Relaxed structures: SrPtIn

The outermost plane of Pt on both faces of a (001) film of SrPtIn was replaced by Ni, Cu or Au. The film has 24 atoms in its cell. They relaxed, at the in-plane lattice that an earlier step gave it.

A (001) film of SrPtIn, about 14 Å thick (on the ordered crystal's own axes), relaxed in PBEsol:
24
Lattice="6.9763 0 0 0 6.9763 0 0 0 26.2321" pbc="T T F"
Pt 1.297 1.509 6.753
In 6.365 3.118 7.389
Sr 2.93 3.793 7.533
In 3.044 0.384 8.321
Sr 6.578 6.633 8.366
Pt 4.827 2.094 9.257
Pt 2.081 5.541 9.952
Sr 0.437 3.029 10.937
In 3.989 3.992 10.88
Sr 3.959 0.454 11.828
In 0.543 6.44 11.885
Pt 5.596 4.871 12.756
Pt 1.381 1.383 13.476
In 6.433 2.952 14.347
Sr 3.017 3.942 14.404
Sr 6.54 6.517 15.295
In 2.987 0.504 15.352
Pt 4.895 2.053 16.28
Pt 2.149 5.582 16.976
Sr 0.398 3.144 17.866
In 3.932 3.872 17.911
Sr 4.046 0.305 18.699
In 0.612 6.607 18.843
Pt 5.679 4.997 19.479

A (001) film of SrPtIn, about 14 Å thick (on the ordered crystal's own axes), relaxed in r2SCAN:
24
Lattice="6.9763 0 0 0 6.9763 0 0 0 26.2321" pbc="T T F"
Pt 1.295 1.478 6.628
In 6.344 3.08 7.249
Sr 2.913 3.819 7.412
In 3.039 0.398 8.242
Sr 6.557 6.605 8.298
Pt 4.817 2.128 9.168
Pt 2.102 5.573 9.914
In 4.01 4.014 10.826
Sr 0.458 3.011 10.888
Sr 3.98 0.483 11.824
In 0.559 6.425 11.873
Pt 5.611 4.845 12.734
Pt 1.365 1.357 13.498
In 6.417 2.937 14.359
Sr 2.996 3.971 14.408
Sr 6.518 6.499 15.344
In 2.967 0.526 15.406
Pt 4.875 2.085 16.318
Pt 2.159 5.616 17.064
Sr 0.419 3.117 17.934
In 3.937 3.886 17.99
Sr 4.063 0.331 18.82
In 0.632 6.568 18.983
Pt 5.681 4.966 19.604

A (001) film of SrPtIn, about 14 Å thick (on the ordered crystal's own axes), with Ni for the outermost Pt, relaxed in PBEsol:
24
Lattice="6.9763 0 0 0 6.9763 0 0 0 25.7227" pbc="T T F"
Ni 1.304 1.534 6.575
In 6.464 3.061 7.166
Sr 2.953 3.821 7.291
In 2.936 0.469 8.093
Sr 6.525 6.589 8.166
Pt 4.825 2.097 8.976
Pt 2.089 5.552 9.702
In 3.985 3.979 10.621
Sr 0.445 3.015 10.673
Sr 3.958 0.45 11.57
In 0.555 6.427 11.65
Pt 5.594 4.864 12.49
Pt 1.382 1.376 13.232
In 6.422 2.938 14.072
Sr 3.019 3.938 14.153
Sr 6.531 6.503 15.05
In 2.991 0.491 15.102
Pt 4.888 2.064 16.021
Pt 2.152 5.586 16.747
Sr 0.452 3.101 17.556
In 4.041 3.957 17.63
Sr 4.023 0.333 18.431
In 0.512 6.549 18.557
Ni 5.672 5.022 19.148

A (001) film of SrPtIn, about 14 Å thick (on the ordered crystal's own axes), with Ni for the outermost Pt, relaxed in r2SCAN:
24
Lattice="6.9763 0 0 0 6.9763 0 0 0 25.7227" pbc="T T F"
Ni 1.304 1.503 6.442
In 6.444 3.014 7.027
Sr 2.938 3.855 7.175
In 2.925 0.484 8.008
Sr 6.494 6.556 8.11
Pt 4.812 2.132 8.889
Pt 2.109 5.59 9.667
Sr 0.466 2.995 10.619
In 4.005 4.003 10.566
Sr 3.977 0.48 11.565
In 0.569 6.41 11.641
Pt 5.61 4.837 12.468
Pt 1.367 1.348 13.255
In 6.407 2.921 14.081
Sr 2.999 3.968 14.157
Sr 6.51 6.483 15.104
In 2.971 0.514 15.157
Pt 4.867 2.102 16.056
Pt 2.164 5.62 16.834
Sr 0.482 3.068 17.613
In 4.051 3.972 17.714
Sr 4.038 0.367 18.547
In 0.532 6.503 18.695
Ni 5.673 4.991 19.281

A (001) film of SrPtIn, about 14 Å thick (on the ordered crystal's own axes), with Cu for the outermost Pt, relaxed in PBEsol:
24
Lattice="6.9763 0 0 0 6.9763 0 0 0 25.7227" pbc="T T F"
Cu 1.256 1.472 6.531
In 6.423 3.126 7.102
Sr 2.97 3.886 7.295
In 2.987 0.442 8.061
Sr 6.453 6.479 8.306
Pt 4.839 2.111 8.917
Pt 2.114 5.574 9.714
In 4.001 3.962 10.599
Sr 0.455 3.016 10.672
Sr 3.954 0.471 11.577
In 0.583 6.438 11.677
Pt 5.6 4.882 12.458
Pt 1.377 1.394 13.264
In 6.393 2.95 14.046
Sr 3.022 3.959 14.146
In 2.975 0.474 15.124
Sr 6.521 6.504 15.051
Pt 4.863 2.085 16.008
Pt 2.137 5.599 16.806
Sr 0.524 2.991 17.416
In 3.99 3.93 17.661
Sr 4.006 0.398 18.428
In 0.554 6.614 18.621
Cu 5.72 4.96 19.191

A (001) film of SrPtIn, about 14 Å thick (on the ordered crystal's own axes), with Cu for the outermost Pt, relaxed in r2SCAN:
24
Lattice="6.9763 0 0 0 6.9763 0 0 0 25.7227" pbc="T T F"
Cu 1.255 1.445 6.408
In 6.404 3.092 6.967
Sr 2.947 3.922 7.178
In 2.973 0.465 7.99
Sr 6.431 6.457 8.246
Pt 4.831 2.145 8.829
Pt 2.132 5.609 9.68
In 4.017 3.979 10.541
Sr 0.477 2.99 10.623
Sr 3.971 0.49 11.573
In 0.586 6.419 11.662
Pt 5.611 4.843 12.438
Pt 1.365 1.355 13.284
In 6.39 2.931 14.06
Sr 3.006 3.978 14.15
Sr 6.5 6.479 15.1
In 2.959 0.491 15.182
Pt 4.844 2.121 16.042
Pt 2.145 5.633 16.894
Sr 0.546 2.969 17.477
In 4.003 3.953 17.732
Sr 4.029 0.434 18.544
In 0.573 6.581 18.755
Cu 5.721 4.933 19.315

A (001) film of SrPtIn, about 14 Å thick (on the ordered crystal's own axes), with Au for the outermost Pt, relaxed in PBEsol:
24
Lattice="6.9763 0 0 0 6.9763 0 0 0 25.7227" pbc="T T F"
Au 1.255 1.43 6.409
In 6.332 3.183 7.073
Sr 2.927 3.856 7.292
In 3.099 0.352 8.033
Sr 6.507 6.514 8.259
Pt 4.837 2.11 8.93
Pt 2.105 5.571 9.711
In 4.008 3.98 10.596
Sr 0.444 3.038 10.683
Sr 3.954 0.477 11.576
In 0.572 6.454 11.664
Pt 5.597 4.893 12.469
Pt 1.379 1.405 13.254
In 6.404 2.966 14.059
Sr 3.022 3.965 14.147
Sr 6.533 6.526 15.039
In 2.968 0.492 15.127
Pt 4.871 2.082 16.012
Pt 2.14 5.599 16.793
Sr 0.47 3.026 17.463
In 3.877 3.84 17.69
Sr 4.049 0.367 18.431
In 0.644 6.671 18.65
Au 5.721 4.918 19.314

A (001) film of SrPtIn, about 14 Å thick (on the ordered crystal's own axes), with Au for the outermost Pt, relaxed in r2SCAN:
24
Lattice="6.9763 0 0 0 6.9763 0 0 0 25.7227" pbc="T T F"
Au 1.254 1.397 6.28
In 6.32 3.159 6.939
Sr 2.905 3.885 7.171
In 3.09 0.374 7.966
Sr 6.491 6.495 8.191
Pt 4.833 2.145 8.836
Pt 2.122 5.602 9.674
In 4.025 3.995 10.537
Sr 0.465 3.015 10.639
Sr 3.972 0.497 11.572
In 0.577 6.437 11.648
Pt 5.609 4.857 12.447
Pt 1.367 1.368 13.276
In 6.399 2.949 14.075
Sr 3.005 3.985 14.151
Sr 6.511 6.503 15.084
In 2.951 0.507 15.186
Pt 4.854 2.114 16.049
Pt 2.144 5.634 16.887
Sr 0.486 3.007 17.531
In 3.886 3.863 17.757
Sr 4.072 0.397 18.552
In 0.656 6.647 18.783
Au 5.723 4.886 19.442
